Computed properties of Cu2ZrS3 (C2/m)

The starting structure is a calculated one from the Alexandria database (agm002182242).

Method
HSE06: hybrid DFT (our DFT code), gave the structure
r2SCAN: meta-GGA DFT (our DFT code), relaxed for itself
SevenNet-l3i5: machine-learned potential, relaxed for itself
mBEEF: meta-GGA DFT (VASP), at the HSE06 geometry

Computing times, on virtual CPUs of a shared AMD EPYC server
Method | k-points | One run
HSE06 (our DFT code) | 6×4×6 | 60 s on 6 CPUs
r2SCAN (our DFT code) | 6×4×6 | 81 s on 1 CPU
mBEEF (VASP) | 6×4×6 | not given
r2SCAN+D3(BJ)-ATM (our DFT code) | 6×4×6 | 57 s on 1 CPU
HISS (our DFT code) | 4×3×4 | 75 s on 2 CPUs
SevenNet-l3i5 | n/a | under 1 s on 1 CPU
One run is the wall time to compute the 12-atom cell from scratch, at fixed geometry with those k-points, plus any analysis of its bands, orbitals and charges, which differs between methods. Semilocal runs correct the energies, forces and stresses of HISS (our DFT code) for a coarse k-mesh, and a single run's time leaves them out.

The formation energy's elemental references include the S8 molecule. mBEEF is a meta-GGA that was fitted to molecules, solids and adsorption together. mBEEF typically makes a semiconductor's gap 0.5 eV too narrow.

Structure
{"space_group": "C2/m (No. 12)", "abc_angstrom": [18.425, 3.765, 6.678], "angles": [90, 95.48, 90], "sites": [["S", "4i", 0.0876, 0, 0.8524], ["S", "4i", 0.2427, 0, 0.2144], ["S", "4i", 0.5833, 0, 0.3452], ["Cu", "4i", 0.0414, 0, 0.1748], ["Cu", "4i", 0.2991, 0, 0.526], ["Zr", "4i", 0.6502, 0, 0.0484]]}

Stability
At 0 K, PBEsol in our DFT code finds no imaginary vibration at the zone centre, though SevenNet-l3i5 finds a vibration that is very soft or unstable.

Properties
Property | Method and value
Band gap (eV) | HSE06 gives 1.52, r2SCAN gives 0.70, mBEEF gives 0.90
Formation energy (eV/atom) | HSE06 gives −1.048, r2SCAN gives −1.055, SevenNet-l3i5 gives −0.871
Volume per atom (Å³) | HSE06 gives 19.22, r2SCAN gives 18.83, SevenNet-l3i5 gives 18.86
Bulk modulus (GPa) | SevenNet-l3i5 gives 48
Harmonic-mean electron mass (m_e) | r2SCAN gives 0.819, mBEEF gives 0.982
Shear modulus (GPa) | SevenNet-l3i5 gives 19
Debye temperature from elasticity (K) | SevenNet-l3i5 gives 256

In HSE06 the gap is indirect.